Computed properties of RuAlN2 (P-4m2)

RuAlN2 was derived from TiAlN2 (P-4m2; itself made from GaAlN2 by substitution) by replacing Ti by Ru.

The geometry is from PBEsol (our DFT code, 420 eV cutoff) under symmetry constraints. Single-point runs followed with r2SCAN (VASP) and all-electron LDA (FLEUR). Values from the machine-learned potential MACE-MPA-0 follow a separate relaxation.

Computing times, on virtual CPUs of a shared Intel Xeon (Granite Rapids) server
Method | k-points | One run
PBEsol (our DFT code) | 12×12×8 | 2 min on 1 CPU
LDA (FLEUR) | 12×12×8 | not given
r2SCAN (VASP) | 12×12×8 | not given
MACE-MPA-0 | n/a | under 1 s on 1 CPU
One run is the wall time to compute the 4-atom cell from scratch, at fixed geometry with those k-points, plus any analysis of its bands, orbitals and charges, which differs between methods.

The density of states is a broadened average over interpolated bands, and can be 20% or more from the value at the Fermi level itself. The spins were started parallel, and another order may lie lower.

Property | Method and value
Formation energy (eV/atom) | PBEsol gives −0.321, MACE-MPA-0 gives −0.274
Spin moment per atom (μB) | PBEsol gives 0.14, r2SCAN gives 0.16, LDA gives 0.12
Volume per atom (Å³) | PBEsol gives 10.79, MACE-MPA-0 gives 11.19
Bulk modulus (GPa) | PBEsol gives 228
Density of states at E_F (states/eV per atom) | PBEsol gives 0.65, r2SCAN gives 0.58, LDA gives 0.72
Shear modulus (GPa) | PBEsol gives 72
Debye temperature from elasticity (K) | PBEsol gives 524
Highest phonon at Γ (cm⁻¹) | PBEsol gives 753, MACE-MPA-0 gives 439

It has no band gap in PBEsol, and the states at the Fermi level are mainly Ru d and N p. In VASP, PBEsol gives a formation energy of −0.365 eV/atom. Local-orbital PBEsol in the program SIESTA disagrees on the formation energy, giving −0.547 eV/atom.

At 0 K, PBEsol finds no imaginary vibration at the zone centre, though MACE-MPA-0 finds almost no stiffness against one strain.

The crystal is tetragonal (P-4m2). Its primitive cell in POSCAR format:
RuAlN2
1.0
2.9297 0 0
0 2.9297 0
0 0 5.0269
N Al Ru
2 1 1
Direct
0.5 0 0.7245
0 0.5 0.2755
0.5 0.5 0.5
0 0 0